Relaxed structures: TaNbO5

One point defect at a time was put into TaNbO5: O vacancy (site 2 of 5); O vacancy (site 5 of 5); Ta vacancy. The perfect cell has 28 atoms. Its lattice was held, and the atoms relaxed.

TaNbO5 (Cc), relaxed in HSE06:
{"group": "Cc", "cell": {"a": 8.275, "b": 6.433, "c": 7.797, "beta": 118.15}, "sites": [["Nb", "4a", 0.0021, 0.441, 0.3182], ["O", "4a", 0.0017, 0.095, 0.2325], ["O", "4a", 0.0282, 0.2984, 0.9295], ["O", "4a", 0.2379, 0.4503, 0.337], ["O", "4a", 0.2687, 0.0327, 0.6148], ["O", "4a", 0.4839, 0.2097, 0.0114], ["Ta", "4a", 0.4995, 0.4818, 0.4988]]}

TaNbO5 (Cc), relaxed in PBEsol:
{"group": "Cc", "cell": {"a": 8.305, "b": 6.393, "c": 7.696, "beta": 117.68}, "sites": [["Nb", "4a", 0.0021, 0.4409, 0.3137], ["O", "4a", 0.0017, 0.0982, 0.2356], ["O", "4a", 0.0287, 0.2961, 0.9284], ["O", "4a", 0.2398, 0.4514, 0.3366], ["O", "4a", 0.2661, 0.0346, 0.614], ["O", "4a", 0.4845, 0.2027, 0.0172], ["Ta", "4a", 0.499, 0.4864, 0.4966]]}

TaNbO5 (Cc), relaxed in r2SCAN:
{"group": "Cc", "cell": {"a": 8.301, "b": 6.425, "c": 7.725, "beta": 117.77}, "sites": [["Nb", "4a", 0.0021, 0.4424, 0.3153], ["O", "4a", 0.0015, 0.0965, 0.2342], ["O", "4a", 0.0289, 0.2963, 0.9296], ["O", "4a", 0.2394, 0.451, 0.3362], ["O", "4a", 0.2668, 0.0346, 0.6137], ["O", "4a", 0.4842, 0.205, 0.0156], ["Ta", "4a", 0.499, 0.4854, 0.4975]]}

TaNbO5 (Cc), relaxed in r2SCAN+rVV10:
{"group": "Cc", "cell": {"a": 8.296, "b": 6.386, "c": 7.642, "beta": 117.48}, "sites": [["Nb", "4a", 0.4981, 0.0558, 0.1878], ["O", "4a", 0.0154, 0.3002, 0.4811], ["O", "4a", 0.2347, 0.4637, 0.8864], ["O", "4a", 0.2597, 0.0492, 0.1646], ["O", "4a", 0.4696, 0.2055, 0.57], ["O", "4a", 0.4988, 0.4011, 0.2642], ["Ta", "4a", 0.0018, 0.011, 0.0038]]}

A neutral O vacancy (site 5 of 5) in TaNbO5 (Cc), 28-atom cell, spin-polarized, relaxed in HSE06:
27
Lattice="0 -6.4328 0 0.4481 3.2164 6.8758 -8.2752 0 -0.0135" pbc="T T T"
Ta -0.062 -5.996 0.153
O -0.551 -4.383 0.717
O -6.628 0.063 0.882
O -2.773 -2.916 1.141
Nb -4.759 0.412 1.13
O -5.23 -3.883 1.718
O -0.884 -0.486 1.818
Nb -1.259 -3.114 2.271
O -3.504 0.099 2.444
O -7.725 -2.848 2.612
O -5.74 -1.268 3.297
Ta -6.027 -3.312 3.39
Ta -1.826 -0.243 3.44
O -1.771 -4.586 3.502
O -2.103 -2.096 3.895
O -6.494 1.396 3.954
O -4.341 -3.385 4.327
Nb -6.665 -0.421 4.639
O -0.251 -0.2 4.567
Nb -2.734 -3.837 5.153
O -2.885 0.518 5.16
O -6.98 -2.39 5.264
O -5.619 -0.03 6.128
O -1.112 2.846 6.084
O -3.411 -1.878 6.463
O -3.814 2.043 6.793
Ta -3.785 -0.007 6.856

A neutral O vacancy (site 5 of 5) in TaNbO5 (Cc), 28-atom cell, spin-polarized, relaxed in PBEsol:
27
Lattice="0 -6.3929 0 0.5088 3.1965 6.8211 -8.305 0 -0.0844" pbc="T T T"
Ta -4.258 -3.219 -0.044
Ta -0.07 -5.988 0.197
O -0.566 -4.369 0.773
O -6.623 0.105 0.855
O -2.726 -2.914 1.049
Nb -4.761 0.459 1.061
O -5.214 -3.873 1.682
O -0.861 -0.628 1.752
Nb -1.241 -2.951 2.231
O -3.482 0.114 2.364
O -7.712 -2.841 2.488
O -5.715 -1.243 3.198
O -1.699 -4.512 3.403
Ta -6.042 -3.27 3.365
Ta -1.824 -0.19 3.414
O -2.121 -2.08 3.854
O -6.527 1.38 3.903
O -4.334 -3.396 4.247
O -0.241 -0.243 4.519
Nb -6.661 -0.422 4.56
Nb -2.697 -3.773 5.088
O -2.86 0.537 5.06
O -6.944 -2.426 5.154
O -1.05 -3.545 6.009
O -5.586 -0.062 6.048
O -3.347 -1.925 6.321
O -3.799 2.03 6.742

A neutral O vacancy (site 5 of 5) in TaNbO5 (Cc), 28-atom cell, spin-polarized, relaxed in r2SCAN:
27
Lattice="0 -6.4248 0 0.4951 3.2124 6.8393 -8.3007 0 -0.0683" pbc="T T T"
Ta -4.256 -3.238 -0.03
Ta -0.067 -6.013 0.169
O -0.556 -4.392 0.73
O -6.642 0.072 0.846
O -2.764 -2.922 1.096
Nb -4.773 0.42 1.106
O -5.237 -3.884 1.684
O -0.869 -0.566 1.78
Nb -1.236 -3.026 2.234
O -3.476 0.113 2.399
O -7.711 -2.827 2.519
O -5.711 -1.238 3.215
O -1.71 -4.56 3.437
Ta -6.039 -3.279 3.369
Ta -1.815 -0.217 3.427
O -2.105 -2.086 3.873
O -6.527 1.405 3.9
O -4.331 -3.404 4.256
Nb -6.658 -0.403 4.574
O -0.238 -0.227 4.554
Nb -2.709 -3.813 5.108
O -2.868 0.521 5.095
O -6.946 -2.415 5.169
O -1.062 2.836 6.03
O -5.603 -0.036 6.07
O -3.374 -1.913 6.379
O -3.801 2.029 6.753

A neutral O vacancy (site 5 of 5) in TaNbO5 (Cc), 28-atom cell, spin-polarized, relaxed in r2SCAN+rVV10:
27
Lattice="0 -6.3863 0 0.5309 3.1932 6.7876 -8.2952 0 -0.1116" pbc="T T T"
Ta -4.261 -3.236 -0.032
Ta -0.073 -5.993 0.163
O -0.56 -4.365 0.711
O -6.646 0.062 0.792
O -2.761 -2.91 1.075
Nb -4.778 0.39 1.109
O -5.229 -3.886 1.648
O -0.853 -0.608 1.75
Nb -1.208 -2.972 2.189
O -7.671 -2.8 2.419
O -3.436 0.111 2.364
O -5.676 -1.186 3.13
Ta -6.023 -3.217 3.327
O -1.661 -4.525 3.39
Ta -1.791 -0.201 3.405
O -2.075 -2.074 3.845
O -6.529 1.427 3.854
O -4.296 -3.389 4.172
Nb -6.631 -0.365 4.511
O -0.216 -0.231 4.543
O -2.849 0.513 5.034
Nb -2.685 -3.782 5.056
O -6.9 -2.404 5.068
O -5.579 -0.033 6.009
O -1.025 2.799 5.967
O -3.347 -1.928 6.314
O -3.781 1.998 6.691
